Relaxed structures: Ag2PbO2

The amount of N in Ag2PbO2 was varied, by putting it in place of one O atom in cells of 20 and 10 atoms. In each cell the atoms and the lattice relaxed.

Ag2PbO2 (C2/c), relaxed in PBE (VASP):
{"group": "C2/c", "cell": {"a": 8.798, "b": 9.13, "c": 6.238, "beta": 131.82}, "sites": [["Ag", "4b", 0, 0.5, 0], ["Ag", "4c", 0.25, 0.25, 0], ["O", "8f", 0.194, 0.0592, 0.7656], ["Pb", "4e", 0, 0.1134, 0.25]]}

N substituting for O in Ag2PbO2 (C2/c), 12.5% N, spin-polarized, relaxed in PBE (VASP):
20
Lattice="-0.2885 -4.5911 -4.6219 -0.3039 4.5961 -4.6258 8.8098 -0.015 -0.0921" pbc="T T T"
N 5.514 0.578 -8.254
Pb 7.166 -1.014 -8.18
O 0.036 0.548 -8.012
Ag 1.746 -0.021 -6.948
O 3.458 -0.599 -5.871
Pb 5.126 0.941 -5.901
O 6.804 -0.583 -5.761
Ag 6.312 -2.31 -4.653
Ag 4.127 -4.572 -4.649
Ag -0.286 0.013 -4.609
Ag 1.915 2.315 -4.641
O 1.452 0.558 -3.562
Pb 3.079 -1.039 -3.489
O 4.746 0.547 -3.493
Ag 6.46 0.01 -2.376
Ag 4.239 2.274 -2.381
Ag -0.133 -2.289 -2.316
O 8.198 -0.558 -1.326
Pb 1.027 1.044 -1.162
O 2.681 -0.526 -1.096

N substituting for O in Ag2PbO2 (C2/c), 25% N, spin-polarized, relaxed in PBE (VASP):
10
Lattice="-4.1024 0.0098 4.6548 4.4181 -4.6358 -0.037 4.385 4.603 -0.0484" pbc="T T T"
Ag 2.225 -2.307 0.021
Ag 4.423 0.029 -0.011
N 6.111 0.591 1.002
Pb 3.325 3.604 1.118
O 0.648 0.552 1.188
Ag 4.554 -2.343 2.238
Ag 2.34 -0.023 2.297
Pb 1.334 -3.67 3.4
O 4.06 -0.623 3.362
O -1.398 -0.555 3.582
